Computed properties of HfCrCSi (R3m)

HfCrCSi was built from TiMoCSi (R3m; itself made from TiMoC2 by substitution) by replacing Mo by Cr, then replacing Ti by Hf.

How was it computed?
The geometry is from PBEsol (VASP, 520 eV cutoff) under symmetry constraints. Values from the machine-learned potential PET-OMat-S follow a separate relaxation.

Computing times, on virtual CPUs of a shared Intel Xeon server
Method | k-points | One run
PBEsol (VASP) | 15×15×15 | not given
r2SCAN (GPAW) | 15×15×15 | 15 min on 4 CPUs
PET-OMat-S | n/a | under 1 s on 1 CPU
One run is the wall time to compute the 4-atom cell from scratch, at fixed geometry with those k-points, plus any analysis of its bands, orbitals and charges, which differs between methods.

A machine-learned potential finds that this structure, once disturbed, distorts and gains at least 19 meV per atom. The properties listed below are for a state with no moment on Cr. The formation energy's elemental references include diamond-cubic C. The Fermi velocity is from interpolated bands, which at times puts it 10 to 20% too low. The density of states is a broadened average over interpolated bands, and can be 20% or more from the value at the Fermi level itself.

Where are the atoms?
The crystal is trigonal (R3m). Its primitive cell in JSON:
{"lattice_angstrom": [[0.0, 2.6683, 1.5406], [0.0, 0.0, 3.0811], [6.2468, 0.8894, -1.5406]], "species": ["C", "Si", "Hf", "Cr"], "fractional": [[0.2388, 0.5223, 0.2835], [0.7618, 0.4765, 0.7147], [0.976, 0.048, 0.072], [0.5234, 0.9532, 0.4298]]}

What does the calculation predict?
Property | PBEsol | PET-OMat-S
Formation energy (eV/atom) | −0.371 | −0.316
Volume per atom (Å³) | 12.84 | 13.26
Bulk modulus (GPa) | n/a | 161
Density of states at E_F (states/eV per atom) | 0.60 | n/a
Mean Fermi velocity (10⁵ m/s) | 2.3 | n/a

It has no band gap in PBEsol, and the states at the Fermi level are mainly Cr d.

What is known of its stability?
At 0 K, PET-OMat-S finds it unstable, with imaginary vibration in a supercell of 16 atoms (down to 136i cm⁻¹).